Relaxed structures: In3PAs2

In In3PAs2, every P atom was replaced by N or Sb. Each began in the structure of In3PAs2, and the atoms and the lattice relaxed within its symmetry.

In3PAs2 (I-4m2), relaxed in r2SCAN (our DFT code):
{"group": "I-4m2", "cell": {"a": 4.274, "c": 18.096}, "sites": [["As", "4e", 0, 0, 0.3351], ["In", "2d", 0, 0.5, 0.75], ["In", "4f", 0, 0.5, 0.0798], ["P", "2a", 0, 0, 0]]}

In3PAs2 (I-4m2), relaxed in PBEsol+D3(BJ) (GPAW):
{"group": "I-4m2", "cell": {"a": 4.214, "c": 17.817}, "sites": [["As", "4e", 0, 0, 0.3352], ["In", "2d", 0, 0.5, 0.75], ["In", "4f", 0, 0.5, 0.0795], ["P", "2a", 0, 0, 0]]}

In3PAs2 (I-4m2), relaxed in MS0 (VASP):
{"group": "I-4m2", "cell": {"a": 4.285, "c": 18.107}, "sites": [["As", "4e", 0, 0, 0.335], ["In", "2d", 0, 0.5, 0.75], ["In", "4f", 0, 0.5, 0.0801], ["P", "2a", 0, 0, 0]]}

In3NAs2 (I-4m2), relaxed in r2SCAN (our DFT code):
{"group": "I-4m2", "cell": {"a": 4.073, "c": 16.979}, "sites": [["As", "4e", 0, 0, 0.3446], ["In", "2d", 0, 0.5, 0.75], ["In", "4f", 0, 0.5, 0.0605], ["N", "2a", 0, 0, 0]]}

In3NAs2 (I-4m2), relaxed in PBEsol+D3(BJ) (GPAW):
{"group": "I-4m2", "cell": {"a": 4.023, "c": 16.702}, "sites": [["As", "4e", 0, 0, 0.3448], ["In", "2d", 0, 0.5, 0.75], ["In", "4f", 0, 0.5, 0.0599], ["N", "2a", 0, 0, 0]]}

In3NAs2 (I-4m2), relaxed in MS0 (VASP):
{"group": "I-4m2", "cell": {"a": 4.072, "c": 17.078}, "sites": [["As", "4e", 0, 0, 0.344], ["In", "2d", 0, 0.5, 0.75], ["In", "4f", 0, 0.5, 0.0614], ["N", "2a", 0, 0, 0]]}

In3NAs2 (I-4m2), relaxed in LDA (CP2K):
{"group": "I-4m2", "cell": {"a": 4.033, "c": 16.838}, "sites": [["As", "4e", 0, 0, 0.3444], ["In", "2d", 0, 0.5, 0.75], ["In", "4f", 0, 0.5, 0.0607], ["N", "2a", 0, 0, 0]]}

In3SbAs2 (I-4m2), relaxed in r2SCAN (our DFT code):
{"group": "I-4m2", "cell": {"a": 4.432, "c": 18.735}, "sites": [["As", "4e", 0, 0, 0.3293], ["In", "2d", 0, 0.5, 0.75], ["In", "4f", 0, 0.5, 0.0911], ["Sb", "2a", 0, 0, 0]]}

In3SbAs2 (I-4m2), relaxed in PBEsol+D3(BJ) (GPAW):
{"group": "I-4m2", "cell": {"a": 4.362, "c": 18.405}, "sites": [["As", "4e", 0, 0, 0.3294], ["In", "2d", 0, 0.5, 0.75], ["In", "4f", 0, 0.5, 0.0911], ["Sb", "2a", 0, 0, 0]]}

In3SbAs2 (I-4m2), relaxed in MS0 (VASP):
{"group": "I-4m2", "cell": {"a": 4.428, "c": 18.74}, "sites": [["As", "4e", 0, 0, 0.3296], ["In", "2d", 0, 0.5, 0.75], ["In", "4f", 0, 0.5, 0.0907], ["Sb", "2a", 0, 0, 0]]}
